Hg2SSe (Cm)

This crystal was modelled from Cd2SSe (Cm; itself made from CdS by substitution) by replacing Cd by Hg.

We optimised the atoms and lattice with plane-wave PBE in VASP, keeping the symmetry. For comparison we relaxed it with the machine-learned potential PET-MAD-S 1.6.

Computing times, on virtual CPUs of a shared server
Method | k-points | One run
PBE (VASP) | 6×4×6 | 2.8 min on 4 CPUs
PET-MAD-S 1.6 | n/a | under 1 s on 1 CPU
One run is the wall time to compute the 12-atom cell from scratch, at fixed geometry with those k-points, plus any analysis of its bands, orbitals and charges, which differs between methods.

The formation energy's elemental references include the S8 molecule.

The crystal is monoclinic, Cm (No. 8), with a = 22.539 Å, b = 4.338 Å, c = 7.095 Å, β = 90.0°. Its sites are S 2a (0.1121, 0, 0.377), 2a (0.2229, 0, 0.878), 2a (0.8872, 0, 0.877); Se 2a (0.5562, 0, 0.876), 2a (0.7763, 0, 0.376), 2a (0.4454, 0, 0.374); Hg 2a (0.5593, 0, 0.493), 2a (0.1146, 0, 0.008), 2a (0.2193, 0, 0.511), 2a (0.7772, 0, 0.992), 2a (0.8884, 0, 0.509), 2a (0.4412, 0, 0.992).

Property | PBE | PET-MAD-S 1.6
Formation energy (eV/atom) | −0.156 | −0.238
Volume per atom (Å³) | 28.91 | 27.94
Bulk modulus (GPa) | n/a | 50

It has no band gap in PBE.

A sample of this composition has been made, with a cell that fits F-43m (Voronin et al., 2001).

At 0 K, PET-MAD-S 1.6 finds no imaginary vibration in a supercell of 24 atoms.